Computed properties of HfTiC (Pmn21)

The starting structure is that of Ti2N (P4_2/mnm), with half of the Ti replaced by Hf and N replaced by C in one ordered arrangement.

Structure relaxed by r2SCAN in a DFT program. Relaxed separately: the hybrid HSE06.

Computing times, on virtual CPUs of a shared Intel Xeon server
Method | k-points | One run
r2SCAN | 11×7×7 | 2.3 min on 1 CPU
r2SCAN+SOC | 11×7×7 | 2.9 min on 2 CPUs
HSE06 | 9×6×6 | 2.4 min on 4 CPUs
HSE03 | 9×6×6 | 2.9 min on 4 CPUs
PBEsol+DMFT (w2dynamics) | 10×8×8 | not given
One run is the wall time to compute the 6-atom cell from scratch, at fixed geometry with those k-points, plus any analysis of its bands, orbitals and charges, which differs between methods. DMFT's k-points and times are for primitive cells, which can have fewer atoms, and one run covers its bands and all the iterations of its loop.

The formation energy's elemental references include diamond-cubic C. The plasma energy is the unscreened one, from the bands' slopes on the Fermi surface, which was sampled on a fine grid of its own, and not on the k-mesh. It is not the plasmon's energy, which is shifted by transitions between bands. Among metals that have been measured, Drude fits to optical data mostly come within 10% of such values for simple and noble metals. They are up to about 40% lower for transition metals and their compounds, and lower still for strongly correlated ones. The mean over directions is a root mean square. Spin-orbit coupling can matter with Hf: in tests on metals with 5d elements, it lowered the plasma energy by 5% typically and 17% at most. The resistivity is only the part that phonons cause in a perfect, ordered crystal, by the Boltzmann equation with harmonic phonons and no thermal expansion. In tests, half of 74 compounds measured 1.1 to 2 times r2SCAN's value, or 1.2 to 2.1 times PBEsol's, in part from their defects. A quarter measured more, carbides often several times as much, and a few about a third less than was computed. Spin-orbit coupling is left out, and can matter with Hf: in tests with Ta, W, Re, Ir and Pt, leaving it out put the resistivity 4 to 36% low. The mean over directions is the inverse of the mean conductivity, and is near a polycrystal's value. HSE06 tends to make a metal's bands too wide and its moments too large, so a GGA is often nearer to measurement.

The crystal is orthorhombic (Pmn21). Its primitive cell in fractional coordinates:
a, b, c = 3.251, 5.221, 5.214 Å; α, β, γ = 90°, 90°, 90°
C 0.5 0.2754 0.505
C 0 0.7246 0.005
Ti 0.5 0.5552 0.205
Ti 0 0.4448 0.705
Hf 0.5 0.9468 0.79
Hf 0 0.0532 0.29

Property | Method and value
Formation energy (eV/atom) | r2SCAN gives −0.732, HSE06 gives −0.707
Volume per atom (Å³) | r2SCAN gives 14.75, HSE06 gives 14.65
Resistivity from phonons at 300 K (mean over directions), in μΩ cm | r2SCAN gives 32.3
Drude plasma energy (mean over directions), in eV | r2SCAN gives 3.69

It has no band gap in r2SCAN, and the states at the Fermi level are mainly Ti d and Hf d. It has none in HSE06 or HSE03 either. Dynamical mean-field theory (PBEsol+DMFT in w2dynamics; U = 3.7 eV and J = 0.57 eV on Ti d) describes the paramagnet at 600 K. Such results depend on U and J. The paramagnet is a Fermi liquid. It has a mass enhancement of 1.1 and no large unscreened d moment.

At 0 K, r2SCAN finds no imaginary vibration in a supercell of 96 atoms.